Crystal record: PtAgCuTa (Pmmm)

PtAgCuTa was built from PtAgCuAl (Pmmm; itself made from Pt2CuAl by substitution) by replacing Al by Ta.

The geometry is from PBE (VASP, 500 eV cutoff) under symmetry constraints. Values from the machine-learned potential PET-OMat-S and WC (GPAW) follow a separate relaxation.

Computing times, on virtual CPUs of a shared server
Method | k-points | One run
PBE (VASP) | 10×8×9 | not given
WC (GPAW) | 10×8×9 | 2.6 min on 6 CPUs
r2SCAN (GPAW) | 10×8×9 | 4.7 min on 8 CPUs
PET-OMat-S | n/a | under 1 s on 1 CPU
One run is the wall time to compute the 4-atom cell from scratch, at fixed geometry with those k-points, plus any analysis of its bands, orbitals and charges, which differs between methods.

The cell's proportions changed by 77% as it relaxed. A machine-learned potential finds that this structure, once disturbed, distorts and gains at least 82 meV per atom. The density of states is a broadened average over interpolated bands, and can be 20% or more from the value at the Fermi level itself. The Fermi velocity is from interpolated bands, which at times puts it 10 to 20% too low.

data_PtAgCuTa
_symmetry_space_group_name_H-M 'Pmmm'
_symmetry_Int_Tables_number 47
_cell_length_a 2.846
_cell_length_b 4.693
_cell_length_c 4.851
_cell_angle_alpha 90
_cell_angle_beta 90
_cell_angle_gamma 90
loop_
_atom_site_label
_atom_site_fract_x
_atom_site_fract_y
_atom_site_fract_z
Ta1 0 0 0
Cu1 0.5 0 0.5
Ag1 0 0.5 0.5
Pt1 0.5 0.5 0

Property | Method and value
Formation energy (eV/atom) | PBE gives 0.010, PET-OMat-S gives 0.008, WC gives 0.015
Volume per atom (Å³) | PBE gives 16.20, PET-OMat-S gives 16.21, WC gives 15.62
Density of states at E_F (states/eV per atom) | PBE gives 0.70, WC gives 0.69
Mean Fermi velocity (10⁵ m/s) | PBE gives 3.7, WC gives 3.7

It has no band gap in PBE. With 13×11×12 k-points in place of 10×8×9, PBE gives a density of states at E_F of 0.60 states/eV per atom and a mean Fermi velocity of 4.5 × 10⁵ m/s.

At 0 K, PET-OMat-S finds it unstable against strain.